Relaxed structures: Rb3KAg2P2

In Rb3KAg2P2, one Ag atom in 8 was replaced by Cd or Hg. All runs used one cell of 32 atoms, in which the atoms and the lattice relaxed.

Rb3KAg2P2 (Pm), relaxed in r2SCAN:
{"group": "Pm", "cell": {"a": 6.394, "b": 6.067, "c": 6.51, "beta": 104.88}, "sites": [["Ag", "2c", 0.5348, 0.25, 0.1919], ["K", "1b", 0.7245, 0.5, 0.7112], ["P", "1a", 0.7753, 0, 0.4397], ["P", "1b", 0.2992, 0.5, 0.94], ["Rb", "1a", 0.3423, 0, 0.664], ["Rb", "1a", 0.9981, 0, 0.0009], ["Rb", "1b", 0.0677, 0.5, 0.3767]]}

Rb3KAg2P2 (Pm), relaxed in PBEsol:
{"group": "Pm", "cell": {"a": 6.341, "b": 5.994, "c": 6.429, "beta": 105.05}, "sites": [["Ag", "2c", 0.535, 0.25, 0.1917], ["K", "1b", 0.7218, 0.5, 0.7118], ["P", "1a", 0.7771, 0, 0.4401], ["P", "1b", 0.2976, 0.5, 0.9395], ["Rb", "1a", 0.3434, 0, 0.6629], ["Rb", "1a", 0.9992, 0, 0.0018], ["Rb", "1b", 0.0676, 0.5, 0.3767]]}

Rb3KAg2P2 (Pm), relaxed in r2SCAN+rVV10:
{"group": "Pm", "cell": {"a": 6.331, "b": 5.991, "c": 6.469, "beta": 104.67}, "sites": [["Ag", "2c", 0.5346, 0.25, 0.1918], ["K", "1b", 0.7256, 0.5, 0.7117], ["P", "1a", 0.7775, 0, 0.4421], ["P", "1b", 0.2966, 0.5, 0.9374], ["Rb", "1a", 0.3415, 0, 0.6633], ["Rb", "1a", 0.9966, 0, 0.0009], ["Rb", "1b", 0.0697, 0.5, 0.3774]]}

Rb3KAg2P2 (Pm), relaxed in HSE06:
{"group": "Pm", "cell": {"a": 6.429, "b": 6.15, "c": 6.52, "beta": 105.02}, "sites": [["Ag", "2c", 0.5352, 0.2501, 0.1916], ["K", "1b", 0.7228, 0.5, 0.7129], ["P", "1a", 0.7743, 0, 0.4373], ["P", "1b", 0.3003, 0.5, 0.942], ["Rb", "1a", 0.3427, 0, 0.6627], ["Rb", "1a", 0.9982, 0, 0.9999], ["Rb", "1b", 0.0681, 0.5, 0.3783]]}

Cd substituting for Ag in Rb3KAg2P2 (Pm), 1 in 8, relaxed in r2SCAN:
32
Lattice="-4.7392 6.0442 -6.3907 4.7414 6.03 6.3745 8.0567 0.0098 -6.3464" pbc="T T T"
P 3.825 6.025 -9.172
Ag 4.957 4.536 -7.566
Cd 4.923 7.618 -7.619
Rb 1.658 6.023 -6.369
P 6.037 3.039 -5.972
P 6.067 9.066 -5.953
K 9.31 3.067 -4.574
K 2.93 3.023 -4.516
K 9.374 9.026 -4.49
K 2.929 9.069 -4.495
Rb -1.077 6.039 -4.265
Rb 5.336 6.033 -4.168
P 2.165 6.047 -2.8
P 8.589 6.041 -2.776
Rb 0.164 3.02 -2.414
Rb 6.499 3.049 -2.435
Rb 6.574 9.035 -2.366
Rb 0.2 9.082 -2.425
Ag 3.291 1.508 -1.221
Ag 3.288 4.532 -1.222
Ag 9.691 4.519 -1.218
Ag 3.296 7.547 -1.218
Ag 9.704 7.547 -1.198
Ag 3.298 10.564 -1.228
Rb 0.039 0.012 -0.019
Rb 0.077 6.023 0.018
Rb 6.443 6.028 0.008
P 4.375 3.018 0.379
P 4.38 9.058 0.381
Rb 3.674 6.027 2.139
Rb 10.054 6.044 2.155
P 6.918 6.025 3.577

Cd substituting for Ag in Rb3KAg2P2 (Pm), 1 in 8, relaxed in PBEsol:
32
Lattice="-4.7067 5.9708 -6.2744 4.7061 5.959 6.2628 8.0156 0.0054 -6.2453" pbc="T T T"
P 3.787 5.95 -9.031
Cd 4.905 7.489 -7.465
Ag 4.93 4.479 -7.445
Rb 1.636 5.945 -6.262
P 6.02 3 -5.877
P 6.05 8.965 -5.855
K 2.937 2.992 -4.456
K 9.275 3.022 -4.504
K 9.347 8.918 -4.428
K 2.923 8.959 -4.443
Rb -1.078 5.964 -4.17
Rb 5.297 5.954 -4.089
P 2.146 5.972 -2.759
P 8.521 5.961 -2.736
Rb 0.181 2.983 -2.374
Rb 6.482 3.005 -2.372
Rb 0.211 8.971 -2.381
Rb 6.546 8.929 -2.335
Ag 3.269 1.489 -1.2
Ag 3.268 4.476 -1.201
Ag 9.636 4.47 -1.196
Ag 3.277 7.455 -1.201
Ag 9.643 7.456 -1.186
Ag 3.276 10.437 -1.206
Rb 0.028 0.015 -0.025
Rb 0.064 5.95 0.006
Rb 6.386 5.964 0.006
P 4.353 2.98 0.38
P 4.367 8.948 0.375
Rb 3.632 5.954 2.114
Rb 9.97 5.977 2.116
P 6.859 5.953 3.508

Cd substituting for Ag in Rb3KAg2P2 (Pm), 1 in 8, relaxed in r2SCAN+rVV10:
32
Lattice="-4.7016 5.9693 -6.3534 4.7043 5.9549 6.3366 7.971 0.0104 -6.2925" pbc="T T T"
P 3.761 5.958 -9.13
Ag 4.899 4.488 -7.51
Cd 4.873 7.499 -7.542
Rb 1.642 5.947 -6.321
P 5.979 3.005 -5.912
P 6.014 8.956 -5.893
K 2.886 2.989 -4.492
K 9.21 3.024 -4.533
K 9.269 8.92 -4.461
K 2.889 8.957 -4.47
Rb -1.068 5.962 -4.228
Rb 5.281 5.957 -4.121
P 2.129 5.968 -2.793
P 8.492 5.962 -2.761
Rb 0.151 2.984 -2.401
Rb 6.43 3.009 -2.41
Rb 6.5 8.93 -2.351
Rb 0.187 8.97 -2.413
Ag 3.26 1.491 -1.206
Ag 3.257 4.473 -1.206
Ag 9.6 4.465 -1.194
Ag 3.264 7.451 -1.207
Ag 9.608 7.457 -1.181
Ag 3.267 10.433 -1.215
Rb 0.046 0.016 -0.021
Rb 0.086 5.945 0.023
Rb 6.389 5.955 0.019
P 4.35 2.98 0.402
P 4.353 8.943 0.398
Rb 3.644 5.955 2.136
Rb 9.96 5.974 2.157
P 6.847 5.952 3.547

Cd substituting for Ag in Rb3KAg2P2 (Pm), 1 in 8, relaxed in HSE06:
32
Lattice="-4.7922 6.1397 -6.3726 4.7875 6.1186 6.3553 8.1337 0.0059 -6.3224" pbc="T T T"
P 3.859 6.12 -9.108
Cd 4.961 7.731 -7.591
Ag 5.002 4.592 -7.539
Rb 1.654 6.12 -6.334
P 6.103 3.078 -5.963
P 6.113 9.193 -5.956
K 9.411 3.121 -4.579
K 2.979 3.072 -4.53
K 2.967 9.212 -4.502
K 9.487 9.152 -4.492
Rb -1.107 6.131 -4.236
Rb 5.373 6.118 -4.142
P 2.186 6.138 -2.776
P 8.664 6.128 -2.747
Rb 0.18 3.07 -2.417
Rb 6.57 3.097 -2.429
Rb 0.209 9.215 -2.429
Rb 6.645 9.167 -2.364
Ag 3.316 1.529 -1.217
Ag 3.313 4.598 -1.216
Ag 9.776 4.581 -1.21
Ag 3.321 7.662 -1.214
Ag 9.792 7.66 -1.191
Ag 3.322 10.72 -1.221
Rb 0.03 0.015 -0.01
Rb 0.064 6.117 0.029
Rb 6.488 6.117 0.02
P 4.406 3.06 0.365
P 4.42 9.193 0.366
Rb 3.695 6.115 2.156
Rb 10.134 6.135 2.167
P 6.985 6.105 3.585

Hg substituting for Ag in Rb3KAg2P2 (Pm), 1 in 8, relaxed in r2SCAN (doubtful: two programs disagree under PBEsol):
32
Lattice="-4.7163 6.0851 -6.3621 4.7154 6.0674 6.3447 8.0469 0.0083 -6.3416" pbc="T T T"
P 3.852 6.041 -9.124
Ag 4.949 4.494 -7.563
Hg 4.919 7.701 -7.636
Rb 1.681 6.065 -6.353
P 6.04 9.145 -5.955
P 6.042 3.033 -5.948
K 9.302 3.092 -4.564
K 2.932 3.037 -4.506
K 2.915 9.133 -4.494
K 9.357 9.064 -4.509
Rb -1.065 6.079 -4.246
Rb 5.311 6.071 -4.2
P 2.163 6.083 -2.794
P 8.556 6.091 -2.805
Rb 0.172 3.034 -2.404
Rb 6.508 3.072 -2.425
Rb 0.187 9.143 -2.409
Rb 6.546 9.077 -2.373
Ag 3.291 1.517 -1.218
Ag 3.283 4.561 -1.222
Ag 9.674 4.612 -1.221
Ag 3.285 7.594 -1.221
Ag 9.677 7.588 -1.214
Ag 3.292 10.629 -1.225
Rb 0.046 0.019 -0.01
Rb 0.043 6.061 -0.008
Rb 6.423 6.074 -0.007
P 4.368 3.039 0.373
P 4.369 9.111 0.374
Rb 3.658 6.069 2.124
Rb 10.025 6.083 2.141
P 6.894 6.06 3.561

Hg substituting for Ag in Rb3KAg2P2 (Pm), 1 in 8, relaxed in PBEsol (doubtful: two programs disagree under PBEsol):
32
Lattice="-4.6964 6.0063 -6.248 4.6883 5.9878 6.2353 8.018 0.0011 -6.2384" pbc="T T T"
P 3.804 5.973 -8.984
Hg 4.914 7.53 -7.456
Ag 4.932 4.449 -7.441
Rb 1.649 5.984 -6.243
P 6.036 2.996 -5.858
P 6.031 9.025 -5.865
K 9.285 3.037 -4.488
K 2.945 3 -4.449
K 9.339 8.947 -4.45
K 2.92 9.008 -4.438
Rb -1.08 5.997 -4.157
Rb 5.279 5.984 -4.109
P 2.143 5.999 -2.755
P 8.499 6.002 -2.757
Rb 0.19 3 -2.366
Rb 6.493 3.022 -2.369
Rb 0.208 9.012 -2.364
Rb 6.528 8.967 -2.337
Ag 3.272 1.497 -1.197
Ag 3.266 4.499 -1.201
Ag 9.628 4.54 -1.201
Ag 3.269 7.492 -1.204
Ag 9.629 7.49 -1.2
Ag 3.271 10.49 -1.207
Rb 0.035 0.024 -0.025
Rb 0.046 5.976 0
Rb 6.369 5.994 -0.009
P 4.351 2.998 0.376
P 4.357 8.991 0.366
Rb 3.62 5.987 2.104
Rb 9.952 6.006 2.104
P 6.845 5.981 3.49

Hg substituting for Ag in Rb3KAg2P2 (Pm), 1 in 8, relaxed in r2SCAN+rVV10:
32
Lattice="-4.6871 5.9999 -6.3268 4.6875 5.9817 6.3079 7.9656 0.0099 -6.2814" pbc="T T T"
P 3.779 5.974 -9.084
Ag 4.892 4.453 -7.505
Hg 4.868 7.56 -7.546
Rb 1.66 5.982 -6.303
P 5.988 3.004 -5.888
P 5.994 9.012 -5.891
K 2.892 2.998 -4.48
K 9.207 3.04 -4.514
K 9.263 8.946 -4.472
K 2.877 9.003 -4.473
Rb 5.254 0.017 -4.161
Rb -1.062 5.993 -4.207
Rb 5.262 5.986 -4.146
P 2.128 5.996 -2.787
P 8.467 6.002 -2.78
Rb 0.162 2.994 -2.39
Rb 6.443 3.023 -2.396
Rb 0.178 9.009 -2.396
Rb 6.482 8.958 -2.352
Ag 3.262 1.496 -1.203
Ag 3.254 4.496 -1.206
Ag 9.591 4.54 -1.192
Ag 3.257 7.488 -1.207
Ag 9.592 7.487 -1.19
Ag 3.263 10.482 -1.214
Rb 0.052 0.022 -0.015
Rb 0.057 5.974 0.002
Rb 6.371 5.99 0.006
P 4.344 2.995 0.398
P 4.348 8.985 0.394
Rb 3.631 5.983 2.124
P 6.83 5.976 3.528

Hg substituting for Ag in Rb3KAg2P2 (Pm), 1 in 8, relaxed in HSE06:
32
Lattice="-4.767 6.1718 -6.3524 4.7565 6.1449 6.3335 8.1188 0.0028 -6.3264" pbc="T T T"
P 3.879 6.147 -9.078
Hg 4.96 7.763 -7.587
Ag 4.991 4.562 -7.542
Rb 1.675 6.151 -6.325
P 6.099 3.071 -5.951
P 6.066 9.255 -5.979
K 9.397 3.135 -4.571
K 2.975 3.081 -4.526
K 9.466 9.171 -4.512
K 2.946 9.254 -4.501
Rb 5.335 0.022 -4.183
Rb 5.35 6.143 -4.168
Rb -1.089 6.159 -4.218
P 2.182 6.165 -2.773
P 8.626 6.172 -2.785
Rb 0.184 3.077 -2.408
Rb 6.569 3.112 -2.427
Rb 6.607 9.199 -2.379
Rb 0.188 9.261 -2.423
Ag 3.313 1.534 -1.215
Ag 3.306 4.618 -1.219
Ag 9.745 4.657 -1.227
Ag 3.307 7.699 -1.217
Ag 9.756 7.691 -1.213
Ag 3.31 10.768 -1.222
Rb 0.04 0.024 -0.005
Rb 0.041 6.138 0.008
Rb 6.469 6.149 0.002
P 4.397 3.075 0.36
P 4.405 9.235 0.359
Rb 3.68 6.146 2.138
P 6.953 6.13 3.57
